Relaxed structures: ZrTi3O8

In ZrTi3O8, one O atom in 24 (site 2 of 3) was replaced by N, S or Cl. All runs used one cell of 36 atoms, in which the atoms and the lattice relaxed.

N substituting for O (site 2 of 3) in ZrTi3O8 (C222), 1 in 24, spin-polarized, relaxed in PBE:
36
Lattice="-5.4836 0 5.4974 2.6979 -5.0045 5.4536 2.6979 5.0045 5.4536" pbc="T T T"
O -1.352 -0.472 3.971
Ti 1.373 2.482 4.009
O 1.421 0.505 4.09
O -0.069 -2.126 5.496
Zr -0.028 0.006 5.476
O -0.023 2.132 5.506
O 1.248 -4.5 6.832
Ti -1.365 2.496 6.831
Ti 1.296 -2.522 6.913
O 1.368 -0.52 6.901
O -1.462 0.499 6.88
O -4.161 -0.472 6.995
Ti -0.035 -4.984 8.205
O -0.032 -2.936 8.212
O 2.683 -2.158 8.188
O -2.733 -2.099 8.172
Ti -2.78 0.021 8.214
Ti 2.683 0.04 8.188
O 2.683 2.028 8.188
O -2.783 2.069 8.207
O -0.082 2.905 8.247
O -1.353 -4.506 9.539
O -1.463 -0.505 9.522
O 3.999 -0.52 9.474
O 1.352 0.491 9.516
Ti 1.318 2.512 9.524
Ti -1.45 -2.508 9.588
Zr -2.787 -4.999 10.943
O -2.792 -2.873 10.913
O -0.059 -2.133 10.936
Zr -0.059 0.002 10.936
N -0.059 2.255 10.936
O -2.745 2.878 10.923
Ti -1.435 2.512 12.349
O 1.345 -0.505 12.35
O -1.469 0.491 12.357

S substituting for O (site 2 of 3) in ZrTi3O8 (C222), 1 in 24, relaxed in PBE:
36
Lattice="-5.5819 -0.0277 5.5992 2.6855 -5.0638 5.5183 2.6731 4.9902 5.4576" pbc="T T T"
O -1.362 -0.543 4.028
O 1.412 0.573 4.202
Ti 1.259 2.536 4.268
O -0.228 2.123 5.424
O -0.066 -2.174 5.515
Zr -0.095 0.019 5.545
O 2.686 -2.964 5.595
Zr -5.511 -0.038 5.643
O 2.366 2.929 5.681
Ti 1.414 -2.579 6.894
Ti -1.459 2.525 6.95
O 1.254 -4.559 6.957
O 1.283 -0.563 6.96
O -1.523 0.534 6.967
O -4.174 -0.555 7.239
O -0.006 2.954 8.023
O 2.562 1.933 8.209
Ti -0.078 4.956 8.193
O -0.102 -3.009 8.29
O 2.62 -2.12 8.284
Ti 2.637 -0.115 8.268
O -2.877 -2.564 8.408
Ti -2.856 0.222 8.381
O -2.849 2.113 8.356
O -1.6 -0.643 9.518
Ti -1.358 -2.687 9.587
O 4.023 -0.523 9.556
Ti 1.435 2.453 9.588
O 1.329 0.425 9.68
O -1.338 -4.633 9.751
S -0.651 2.355 10.604
O -0.187 -2.18 11.044
Zr -0.225 -0.098 11.015
O 1.173 -0.515 12.5
O -1.624 0.364 12.506
Ti -1.558 2.392 12.748
